Computed properties of HfV3Pt4 (I4mm)

HfV3Pt4 was built from TaPd (P4/nmm) by replacing Ta by Hf, then replacing Pd by Pt, then replacing 75% of the Hf by V in an ordered pattern.

Method
r2SCAN: meta-GGA DFT (our DFT code), gave the structure
PBEsol: plane-wave DFT (our DFT code), relaxed for itself
PET-OMAD-S: machine-learned potential, relaxed for itself

Computing times, on virtual CPUs of a shared AMD EPYC server
Method | k-points | One run
r2SCAN (our DFT code) | 8×8×8 | 2 min on 1 CPU
PBEsol (our DFT code) | 8×8×8 | 91 s on 1 CPU
OFR2 (VASP) | 8×8×8 | not given
PET-OMAD-S | n/a | under 1 s on 1 CPU
One run is the wall time to compute the 8-atom cell from scratch, at fixed geometry with those k-points, plus any analysis of its bands, orbitals and charges, which differs between methods.

The density of states is a broadened average over interpolated bands, and can be 20% or more from the value at the Fermi level itself.

Structure
The crystal is tetragonal (I4mm). Its primitive cell in extended XYZ format, in Å:
8
Lattice="-3.261 3.261 0 -3.261 -3.261 0 3.261 0 5.8063" pbc="T T T"
Pt 1.631 0 3.707
Pt -1.631 0 3.707
Pt -3.261 -1.631 1.975
Pt -3.261 1.631 2.052
V -4.892 0 0.874
V -1.631 0 0.874
V 0 -1.631 5.039
Hf 0 1.631 4.998

Stability
At 0 K, r2SCAN finds it unstable, with imaginary vibration at the zone centre (down to 39i cm⁻¹).

Properties
Property | Method and value
Formation energy (eV/atom) | r2SCAN gives −0.536, PBEsol gives −0.481, PET-OMAD-S gives −0.500
Volume per atom (Å³) | r2SCAN gives 15.44, PBEsol gives 15.13, PET-OMAD-S gives 15.06
Density of states within 0.4 eV of E_F (states/eV per atom) | r2SCAN gives 0.79, PBEsol gives 0.85

It has no band gap in r2SCAN.